Relaxed structures: YLuO3

Biaxial strain was applied to YLuO3 in the (0001) plane. Positive strain is tensile. The atoms and the rest of the lattice relaxed, so that the only stress is the imposed one.

YLuO3 (P3m1), relaxed in r2SCAN (VASP):
{"group": "P3m1", "cell": {"a": 3.62, "c": 17.399}, "sites": [["Lu", "1a", 0, 0, 0.5821], ["Lu", "1a", 0, 0, 0.9152], ["Lu", "1c", "2/3", "1/3", 0.4182], ["O", "1a", 0, 0, 0.1179], ["O", "1a", 0, 0, 0.4525], ["O", "1a", 0, 0, 0.7847], ["O", "1b", "1/3", "2/3", 0.3371], ["O", "1b", "1/3", "2/3", 0.6648], ["O", "1b", "1/3", "2/3", 0.998], ["O", "1c", "2/3", "1/3", 0.2168], ["O", "1c", "2/3", "1/3", 0.5492], ["O", "1c", "2/3", "1/3", 0.8823], ["Y", "1a", 0, 0, 0.2521], ["Y", "1c", "2/3", "1/3", 0.0812], ["Y", "1c", "2/3", "1/3", 0.7479]]}

YLuO3 (P3m1), -1% biaxial strain in the (0001) plane, relaxed in r2SCAN (VASP):
{"group": "P3m1", "cell": {"a": 3.583, "c": 17.597}, "sites": [["Lu", "1a", 0, 0, 0.5821], ["Lu", "1a", 0, 0, 0.9153], ["Lu", "1c", "2/3", "1/3", 0.4179], ["O", "1a", 0, 0, 0.1184], ["O", "1a", 0, 0, 0.4529], ["O", "1a", 0, 0, 0.7852], ["O", "1b", "1/3", "2/3", 0.3371], ["O", "1b", "1/3", "2/3", 0.6649], ["O", "1b", "1/3", "2/3", 0.9981], ["O", "1c", "2/3", "1/3", 0.2164], ["O", "1c", "2/3", "1/3", 0.5486], ["O", "1c", "2/3", "1/3", 0.8819], ["Y", "1a", 0, 0, 0.2522], ["Y", "1c", "2/3", "1/3", 0.081], ["Y", "1c", "2/3", "1/3", 0.7478]]}

YLuO3 (P3m1), -1% biaxial strain in the (0001) plane, relaxed in PBE (VASP):
{"group": "P3m1", "cell": {"a": 3.601, "c": 17.784}, "sites": [["Lu", "1a", 0, 0, 0.5821], ["Lu", "1a", 0, 0, 0.9154], ["Lu", "1c", "2/3", "1/3", 0.4178], ["O", "1a", 0, 0, 0.1185], ["O", "1a", 0, 0, 0.4528], ["O", "1a", 0, 0, 0.7852], ["O", "1b", "1/3", "2/3", 0.3364], ["O", "1b", "1/3", "2/3", 0.6653], ["O", "1b", "1/3", "2/3", 0.9986], ["O", "1c", "2/3", "1/3", 0.2161], ["O", "1c", "2/3", "1/3", 0.5486], ["O", "1c", "2/3", "1/3", 0.8819], ["Y", "1a", 0, 0, 0.2517], ["Y", "1c", "2/3", "1/3", 0.0815], ["Y", "1c", "2/3", "1/3", 0.7482]]}

YLuO3 (P3m1), -2% biaxial strain in the (0001) plane, relaxed in r2SCAN (VASP):
{"group": "P3m1", "cell": {"a": 3.547, "c": 17.788}, "sites": [["Lu", "1a", 0, 0, 0.5823], ["Lu", "1a", 0, 0, 0.9155], ["Lu", "1c", "2/3", "1/3", 0.4177], ["O", "1a", 0, 0, 0.1189], ["O", "1a", 0, 0, 0.4533], ["O", "1a", 0, 0, 0.7856], ["O", "1b", "1/3", "2/3", 0.3371], ["O", "1b", "1/3", "2/3", 0.6648], ["O", "1b", "1/3", "2/3", 0.9981], ["O", "1c", "2/3", "1/3", 0.2161], ["O", "1c", "2/3", "1/3", 0.5481], ["O", "1c", "2/3", "1/3", 0.8814], ["Y", "1a", 0, 0, 0.2526], ["Y", "1c", "2/3", "1/3", 0.0809], ["Y", "1c", "2/3", "1/3", 0.7476]]}

YLuO3 (P3m1), -2% biaxial strain in the (0001) plane, relaxed in PBE (VASP):
{"group": "P3m1", "cell": {"a": 3.565, "c": 17.98}, "sites": [["Lu", "1a", 0, 0, 0.5824], ["Lu", "1a", 0, 0, 0.9157], ["Lu", "1c", "2/3", "1/3", 0.4176], ["O", "1a", 0, 0, 0.1188], ["O", "1a", 0, 0, 0.4532], ["O", "1a", 0, 0, 0.7856], ["O", "1b", "1/3", "2/3", 0.3364], ["O", "1b", "1/3", "2/3", 0.6653], ["O", "1b", "1/3", "2/3", 0.9986], ["O", "1c", "2/3", "1/3", 0.2158], ["O", "1c", "2/3", "1/3", 0.5482], ["O", "1c", "2/3", "1/3", 0.8815], ["Y", "1a", 0, 0, 0.252], ["Y", "1c", "2/3", "1/3", 0.0812], ["Y", "1c", "2/3", "1/3", 0.7479]]}

YLuO3 (P3m1), -3% biaxial strain in the (0001) plane, relaxed in r2SCAN (VASP):
{"group": "P3m1", "cell": {"a": 3.511, "c": 17.987}, "sites": [["Lu", "1a", 0, 0, 0.5825], ["Lu", "1a", 0, 0, 0.916], ["Lu", "1c", "2/3", "1/3", 0.4175], ["O", "1a", 0, 0, 0.1193], ["O", "1a", 0, 0, 0.4537], ["O", "1a", 0, 0, 0.786], ["O", "1b", "1/3", "2/3", 0.337], ["O", "1b", "1/3", "2/3", 0.6647], ["O", "1b", "1/3", "2/3", 0.9981], ["O", "1c", "2/3", "1/3", 0.2157], ["O", "1c", "2/3", "1/3", 0.5476], ["O", "1c", "2/3", "1/3", 0.8811], ["Y", "1a", 0, 0, 0.2529], ["Y", "1c", "2/3", "1/3", 0.0806], ["Y", "1c", "2/3", "1/3", 0.7473]]}

YLuO3 (P3m1), -3% biaxial strain in the (0001) plane, relaxed in PBE (VASP):
{"group": "P3m1", "cell": {"a": 3.528, "c": 18.186}, "sites": [["Lu", "1a", 0, 0, 0.5827], ["Lu", "1a", 0, 0, 0.9159], ["Lu", "1c", "2/3", "1/3", 0.4174], ["O", "1a", 0, 0, 0.1191], ["O", "1a", 0, 0, 0.4536], ["O", "1a", 0, 0, 0.7858], ["O", "1b", "1/3", "2/3", 0.3365], ["O", "1b", "1/3", "2/3", 0.6652], ["O", "1b", "1/3", "2/3", 0.9985], ["O", "1c", "2/3", "1/3", 0.2156], ["O", "1c", "2/3", "1/3", 0.5479], ["O", "1c", "2/3", "1/3", 0.8811], ["Y", "1a", 0, 0, 0.2525], ["Y", "1c", "2/3", "1/3", 0.0808], ["Y", "1c", "2/3", "1/3", 0.7475]]}

YLuO3 (P3m1), -3% biaxial strain in the (0001) plane, other dimensions held, relaxed in r2SCAN (VASP):
{"group": "P3m1", "cell": {"a": 3.511, "c": 17.396}, "sites": [["Lu", "1a", 0, 0, 0.5832], ["Lu", "1a", 0, 0, 0.9165], ["Lu", "1c", "2/3", "1/3", 0.4171], ["O", "1a", 0, 0, 0.1189], ["O", "1a", 0, 0, 0.4531], ["O", "1a", 0, 0, 0.7858], ["O", "1b", "1/3", "2/3", 0.3368], ["O", "1b", "1/3", "2/3", 0.6648], ["O", "1b", "1/3", "2/3", 0.9981], ["O", "1c", "2/3", "1/3", 0.2156], ["O", "1c", "2/3", "1/3", 0.5482], ["O", "1c", "2/3", "1/3", 0.8815], ["Y", "1a", 0, 0, 0.253], ["Y", "1c", "2/3", "1/3", 0.0804], ["Y", "1c", "2/3", "1/3", 0.7472]]}

YLuO3 (P3m1), -3% biaxial strain in the (0001) plane, other dimensions held, relaxed in PBE (VASP):
{"group": "P3m1", "cell": {"a": 3.528, "c": 17.59}, "sites": [["Lu", "1a", 0, 0, 0.5831], ["Lu", "1a", 0, 0, 0.9163], ["Lu", "1c", "2/3", "1/3", 0.417], ["O", "1a", 0, 0, 0.119], ["O", "1a", 0, 0, 0.4531], ["O", "1a", 0, 0, 0.7857], ["O", "1b", "1/3", "2/3", 0.3362], ["O", "1b", "1/3", "2/3", 0.6653], ["O", "1b", "1/3", "2/3", 0.9985], ["O", "1c", "2/3", "1/3", 0.2154], ["O", "1c", "2/3", "1/3", 0.5482], ["O", "1c", "2/3", "1/3", 0.8814], ["Y", "1a", 0, 0, 0.2525], ["Y", "1c", "2/3", "1/3", 0.0807], ["Y", "1c", "2/3", "1/3", 0.7475]]}
